Relaxed structures: Mo2SSe2Te

In Mo2SSe2Te, one Te atom in 4 was replaced by I or Bi. All runs used one cell of 24 atoms, in which the atoms and the lattice relaxed.

Mo2SSe2Te (P3m1), relaxed in r2SCAN+rVV10 (VASP):
{"group": "P3m1", "cell": {"a": 3.329, "c": 13.175}, "sites": [["Mo", "1b", "1/3", "2/3", 0.7412], ["Mo", "1c", "2/3", "1/3", 0.2478], ["S", "1b", "1/3", "2/3", 0.1344], ["Se", "1b", "1/3", "2/3", 0.3743], ["Se", "1c", "2/3", "1/3", 0.617], ["Te", "1c", "2/3", "1/3", 0.8852]]}

I substituting for Te in Mo2SSe2Te (P3m1), 1 in 4, relaxed in r2SCAN+rVV10 (VASP):
{"group": "P3m1", "cell": {"a": 6.65, "c": 13.144}, "sites": [["I", "1a", 0, 0, 0.107], ["Mo", "1a", 0, 0, 0.7534], ["Mo", "1b", "1/3", "2/3", 0.2586], ["Mo", "3d", 0.0003, 0.5001, 0.7534], ["Mo", "3d", 0.3327, 0.1663, 0.2583], ["S", "1b", "1/3", "2/3", 0.8673], ["S", "3d", 0.3334, 0.1667, 0.8673], ["Se", "1a", 0, 0, 0.3835], ["Se", "1b", "1/3", "2/3", 0.6262], ["Se", "3d", 0.3334, 0.1667, 0.6262], ["Se", "3d", 0.5012, 0.0025, 0.3832], ["Te", "3d", 0.0008, 0.5004, 0.1129]]}

I substituting for Te in Mo2SSe2Te (P3m1), 1 in 4, relaxed in rev-vdW-DF2 (VASP):
{"group": "P3m1", "cell": {"a": 6.635, "c": 13.05}, "sites": [["I", "1a", 0, 0, 0.1053], ["Mo", "1a", 0, 0, 0.7539], ["Mo", "1b", "1/3", "2/3", 0.2584], ["Mo", "3d", 0.0001, 0.5001, 0.7539], ["Mo", "3d", 0.3323, 0.1662, 0.2581], ["S", "1b", "1/3", "2/3", 0.8694], ["S", "3d", 0.3334, 0.1667, 0.8694], ["Se", "1a", 0, 0, 0.3859], ["Se", "1b", "1/3", "2/3", 0.6243], ["Se", "3d", 0.3334, 0.1667, 0.6243], ["Se", "3d", 0.5011, 0.0022, 0.3852], ["Te", "3d", 0.0007, 0.5004, 0.11]]}

Bi substituting for Te in Mo2SSe2Te (P3m1), 1 in 4, spin-polarized, relaxed in r2SCAN+rVV10 (VASP):
{"group": "P3m1", "cell": {"a": 6.631, "c": 13.301}, "sites": [["Bi", "1a", 0, 0, 0.0966], ["Mo", "1a", 0, 0, 0.7517], ["Mo", "1b", "1/3", "2/3", 0.2607], ["Mo", "3d", 0.0002, 0.5001, 0.7515], ["Mo", "3d", 0.3277, 0.1638, 0.2617], ["S", "1b", "1/3", "2/3", 0.8644], ["S", "3d", 0.3338, 0.1669, 0.8642], ["Se", "1a", 0, 0, 0.386], ["Se", "1b", "1/3", "2/3", 0.6257], ["Se", "3d", 0.3333, 0.1666, 0.6259], ["Se", "3d", 0.5006, 0.0013, 0.384], ["Te", "3d", 0.0003, 0.5002, 0.1177]]}

Bi substituting for Te in Mo2SSe2Te (P3m1), 1 in 4, spin-polarized, relaxed in rev-vdW-DF2 (VASP):
{"group": "P3m1", "cell": {"a": 6.62, "c": 13.213}, "sites": [["Bi", "1a", 0, 0, 0.0939], ["Mo", "1a", 0, 0, 0.7522], ["Mo", "1b", "1/3", "2/3", 0.2604], ["Mo", "3d", 0.0002, 0.5001, 0.752], ["Mo", "3d", 0.3278, 0.1639, 0.2616], ["S", "1b", "1/3", "2/3", 0.8665], ["S", "3d", 0.3339, 0.167, 0.8662], ["Se", "1a", 0, 0, 0.388], ["Se", "1b", "1/3", "2/3", 0.6241], ["Se", "3d", 0.3333, 0.1666, 0.6242], ["Se", "3d", 0.5006, 0.0013, 0.3859], ["Te", "3d", 0.0001, 0.5, 0.1151]]}
